Relaxed structures: Y2RuNiGa4

One point defect at a time was put into Y2RuNiGa4: Ru-on-Ni antisite; H interstitial. The perfect cell has 32 atoms. Its lattice was held, and the atoms relaxed.

Y2RuNiGa4 (Amm2), relaxed in r2SCAN:
{"group": "Amm2", "cell": {"a": 6.802, "b": 4.111, "c": 10.165}, "sites": [["Ga", "4c", 0.1871, 0, 0.7236], ["Ga", "4c", 0.2957, 0, 0.4271], ["Ni", "2a", 0, 0, 0.2864], ["Ru", "2b", 0.5, 0, 0.8665], ["Y", "2a", 0, 0, 0.0069], ["Y", "2b", 0.5, 0, 0.1464]]}

A neutral Ru-on-Ni antisite in Y2RuNiGa4 (Amm2), 32-atom cell, relaxed in r2SCAN:
{"group": "Cmm2", "cell": {"a": 8.221, "b": 13.604, "c": 10.165}, "sites": [["Ga", "4e", 0, 0.0934, 0.278], ["Ga", "4e", 0, 0.1539, 0.5644], ["Ga", "4e", 0, 0.3521, 0.5701], ["Ga", "4e", 0, 0.4064, 0.2771], ["Ga", "8f", 0.2415, 0.4047, 0.7798], ["Ga", "8f", 0.2481, 0.3522, 0.073], ["Ni", "2b", 0, 0.5, 0.7129], ["Ni", "4d", 0.25, 0, 0.214], ["Ru", "2a", 0, 0, 0.7171], ["Ru", "4c", 0.25, 0.25, 0.6336], ["Ru", "4e", 0, 0.2485, 0.1324], ["Y", "2a", 0, 0, 0.9964], ["Y", "2b", 0, 0.5, 0.995], ["Y", "4c", 0.25, 0.25, 0.3502], ["Y", "4d", 0.2485, 0, 0.4944], ["Y", "4e", 0, 0.2457, 0.8541]]}

A neutral Ru-on-Ni antisite in Y2RuNiGa4 (Amm2), 32-atom cell, relaxed in PBEsol:
{"group": "Cmm2", "cell": {"a": 8.203, "b": 13.566, "c": 9.953}, "sites": [["Ga", "4e", 0, 0.0938, 0.2806], ["Ga", "4e", 0, 0.1534, 0.5616], ["Ga", "4e", 0, 0.3529, 0.5671], ["Ga", "4e", 0, 0.406, 0.2807], ["Ga", "8f", 0.2411, 0.4043, 0.7832], ["Ga", "8f", 0.2482, 0.3527, 0.0696], ["Ni", "2b", 0, 0.5, 0.7139], ["Ni", "4d", 0.2499, 0.5, 0.2151], ["Ru", "2a", 0, 0, 0.718], ["Ru", "4c", 0.25, 0.25, 0.6328], ["Ru", "4e", 0, 0.2486, 0.1316], ["Y", "2a", 0, 0, 0.9971], ["Y", "2b", 0, 0.5, 0.9973], ["Y", "4c", 0.25, 0.25, 0.3485], ["Y", "4d", 0.2478, 0, 0.4964], ["Y", "4e", 0, 0.2456, 0.8517]]}

A neutral H interstitial in Y2RuNiGa4 (Amm2), 32-atom cell, relaxed in r2SCAN:
33
Lattice="-6.8018 -4.1106 0 6.8018 -4.1106 0 0 0 10.1654" pbc="T T T"
Y 6.793 -4.11 0.054
Y 3.36 -4.11 1.414
Y -3.533 -4.109 1.632
Ga -1.322 -6.202 2.235
Ga 1.209 -6.106 2.231
Ga 1.21 -2.114 2.231
Ga -1.322 -2.018 2.235
Ni -6.736 -4.11 2.883
Ni -0.138 -4.11 2.858
Ru 3.349 -6.146 3.685
Ru 3.349 -2.074 3.684
Ga 1.928 -4.11 4.249
Ga 4.79 -4.11 4.233
Ga -4.8 -4.11 4.439
Ga -2.076 -4.11 4.4
Y -0.04 -6.174 5.11
Y -0.04 -2.047 5.11
Y 3.356 -6.132 6.523
Y 3.356 -2.089 6.522
Ga -1.323 -4.11 7.232
Ga -5.502 -4.11 7.322
Ga 1.21 -4.11 7.27
Ga 5.526 -4.111 7.302
Ni -0.011 -6.162 7.957
Ni -0.011 -2.059 7.957
Ru 3.32 -4.11 8.736
Ru -3.355 -4.111 8.818
Ga -2.019 -6.266 9.319
Ga -2.02 -1.956 9.32
Ga 1.992 -6.192 9.408
Ga 1.992 -2.028 9.408
H -2.247 -4.124 10.072
Y -0.042 -4.11 10.157

A neutral H interstitial in Y2RuNiGa4 (Amm2), 32-atom cell, relaxed in PBEsol:
33
Lattice="-6.7828 -4.1015 0 6.7828 -4.1015 0 0 0 9.9532" pbc="T T T"
Y 6.764 -4.101 0.033
Y 3.35 -4.101 1.42
Y -3.528 -4.098 1.595
Ga -1.327 -6.172 2.147
Ga -1.326 -2.029 2.147
Ga 1.212 -6.103 2.153
Ga 1.213 -2.097 2.152
Ni -6.745 -4.1 2.812
Ni -0.109 -4.1 2.788
Ru 3.341 -6.133 3.619
Ru 3.34 -2.069 3.618
Ga 1.922 -4.101 4.213
Ga 4.775 -4.1 4.196
Ga -2.056 -4.101 4.302
Ga -4.802 -4.101 4.35
Y -0.041 -6.16 4.984
Y -0.041 -2.042 4.983
Y 3.35 -6.119 6.405
Y 3.35 -2.084 6.405
Ga -5.484 -4.101 7.143
Ga -1.32 -4.101 7.055
Ga 1.215 -4.101 7.089
Ga 5.503 -4.102 7.121
Ni -0.021 -6.147 7.782
Ni -0.021 -2.055 7.783
Ru -3.349 -4.102 8.62
Ru 3.316 -4.101 8.566
Ga -2.016 -6.237 9.185
Ga 1.981 -6.182 9.24
Ga -2.017 -1.967 9.185
Ga 1.98 -2.02 9.242
H -2.21 -4.122 9.861
Y -0.024 -4.101 9.93
